Relaxed structures: Ge2SSe3

Biaxial strain was applied to Ge2SSe3 in the (100) plane. Positive strain is tensile. Indices refer to the conventional cell of the ordered crystal (C2). On the tetragonal axes of the simpler crystal in which S and Se aren't told apart, (100) is of the type {001}. The atoms and the rest of the lattice relaxed, so that the only stress is the imposed one.

Ge2SSe3 (C2), -1% biaxial strain in the (100) plane, relaxed in PBE (VASP):
{"group": "C2", "cell": {"a": 11.151, "b": 6.007, "c": 5.886, "beta": 120.52}, "sites": [["Ge", "4c", 0.1237, 0.8718, 0.8784], ["S", "2a", 0, 0.6549, 0], ["Se", "2b", 0, 0.1086, 0.5], ["Se", "4c", 0.2494, 0.6214, 0.7579]]}

Ge2SSe3 (C2), +1% biaxial strain in the (100) plane, relaxed in PBE (VASP):
{"group": "C2", "cell": {"a": 11.045, "b": 6.129, "c": 6.005, "beta": 121.52}, "sites": [["Ge", "4c", 0.1238, 0.8721, 0.8784], ["S", "2a", 0, 0.661, 0], ["Se", "2b", 0, 0.1022, 0.5], ["Se", "4c", 0.2493, 0.6214, 0.7643]]}

Ge2SSe3 (C2), +2% biaxial strain in the (100) plane, relaxed in PBE (VASP):
{"group": "C2", "cell": {"a": 10.998, "b": 6.189, "c": 6.064, "beta": 122.01}, "sites": [["Ge", "4c", 0.1238, 0.8721, 0.8784], ["S", "2a", 0, 0.664, 0], ["Se", "2b", 0, 0.099, 0.5], ["Se", "4c", 0.2493, 0.6214, 0.7676]]}

Ge2SSe3 (C2), +2% biaxial strain in the (100) plane, other dimensions held, relaxed in PBE (VASP):
{"group": "C2", "cell": {"a": 11.155, "b": 6.189, "c": 6.064, "beta": 121.54}, "sites": [["Ge", "4c", 0.1237, 0.8722, 0.8784], ["S", "2a", 0, 0.666, 0], ["Se", "2b", 0, 0.0972, 0.5], ["Se", "4c", 0.249, 0.6212, 0.7694]]}
